Relaxed structures: Ni2Si

A uniaxial stress strained Ni2Si along [100]. Positive strain is tensile. The atoms and the rest of the lattice relaxed, so that the only stress is the imposed one.

Ni2Si (Pnma), +1% uniaxial strain along [100], relaxed in PBEsol (VASP):
{"group": "Pnma", "cell": {"a": 4.955, "b": 3.696, "c": 6.985}, "sites": [["Ni", "4c", 0.0417, 0.75, 0.7929], ["Ni", "4c", 0.1708, 0.75, 0.4393], ["Si", "4c", 0.2101, 0.75, 0.113]]}

Ni2Si (Pnma), +2% uniaxial strain along [100], relaxed in PBEsol (VASP):
{"group": "Pnma", "cell": {"a": 5.004, "b": 3.682, "c": 6.967}, "sites": [["Ni", "4c", 0.0411, 0.75, 0.7944], ["Ni", "4c", 0.1691, 0.75, 0.4391], ["Si", "4c", 0.2129, 0.75, 0.1135]]}

Ni2Si (Pnma), +3% uniaxial strain along [100], relaxed in PBEsol (VASP):
{"group": "Pnma", "cell": {"a": 5.053, "b": 3.668, "c": 6.95}, "sites": [["Ni", "4c", 0.0407, 0.75, 0.7964], ["Ni", "4c", 0.1672, 0.75, 0.4391], ["Si", "4c", 0.216, 0.75, 0.1143]]}

Ni2Si (Pnma), +3% uniaxial strain along [100], other dimensions held, relaxed in PBEsol (VASP):
{"group": "Pnma", "cell": {"a": 5.053, "b": 3.708, "c": 7.004}, "sites": [["Ni", "4c", 0.0402, 0.75, 0.7963], ["Ni", "4c", 0.1684, 0.75, 0.4394], ["Si", "4c", 0.2154, 0.75, 0.1143]]}
